Crystal record: LaY2Cu3O6 (C2/m)

This crystal was modelled from LaCuO2 (R-3m) by replacing 66.7% of the La by Y in an ordered pattern.

Method
The DFT code relaxed the cell in r2SCAN, with the DFT code's soft PAW datasets, plane waves to 500 eV, Gaussian smearing of 0.02 eV. That geometry also served for the hybrid HSE06 and the hybrid DD-r2SCANH. A copy was also relaxed with PBEsol.

Computing times, on virtual CPUs of a shared Intel Xeon server
Method | k-points | One run
r2SCAN | 4×4×4 | 68 s on 1 CPU
PBEsol | 4×4×4 | 44 s on 1 CPU
HSE06 | 3×3×3 | 98 s on 1 CPU
DD-r2SCANH | 3×3×3 | 83 s on 2 CPUs
One run is the wall time to compute the 12-atom cell from scratch, at fixed geometry with those k-points, plus any analysis of its bands, orbitals and charges, which differs between methods. One run of DD-r2SCANH leaves out the run for its permittivity.

DD-r2SCANH is a dielectric-dependent global hybrid on r2SCAN, whose share of exact exchange is 1/ε∞. By the cell's electronic permittivity in r2SCAN, 1/ε∞ is 21.6%.

Structure
The crystal is monoclinic (C2/m). Its primitive cell in POSCAR format:
LaY2Cu3O6
1.0
-1.8151 -1.048 -5.6595
-5.4528 3.1484 0.002
5.4526 3.1481 -0.0039
O Cu Y La
6 3 2 1
Direct
0.8184 0.983 0.6061
0.8181 0.3333 0.2562
0.8184 0.6837 0.9564
0.1816 0.6837 0.7272
0.1816 0.983 0.3769
0.1819 0.3333 0.0772
0.5 0.9819 0.491
0.5 0.3333 0.1667
0.5 0.6847 0.8424
0 0.0002 0.0001
0 0.6664 0.3332
0 0.3333 0.6667

La has 6 O at 2.43 Å; Y has 6 O at 2.29 Å.

Properties
Band gap (eV): r2SCAN gives 2.85, HSE06 gives 3.83, PBEsol gives 2.50, DD-r2SCANH gives 4.45
Formation energy (eV/atom): r2SCAN gives −2.558, PBEsol gives −2.371
Volume per atom (Å³): r2SCAN gives 16.20, PBEsol gives 15.89
Mean static permittivity: r2SCAN gives 11.3, PBEsol gives 11.9
Bulk modulus (GPa): PBEsol gives 122
Harmonic-mean hole mass (m_e): PBEsol gives 1.79

In r2SCAN the gap is indirect; the valence edge is mainly Cu d and O p.

Stability
At 0 K, r2SCAN finds no imaginary vibration at the zone centre. Its r2SCAN energy of mixing from LaCuO2 and YCuO2 in the R-3m structure is +9 meV/atom.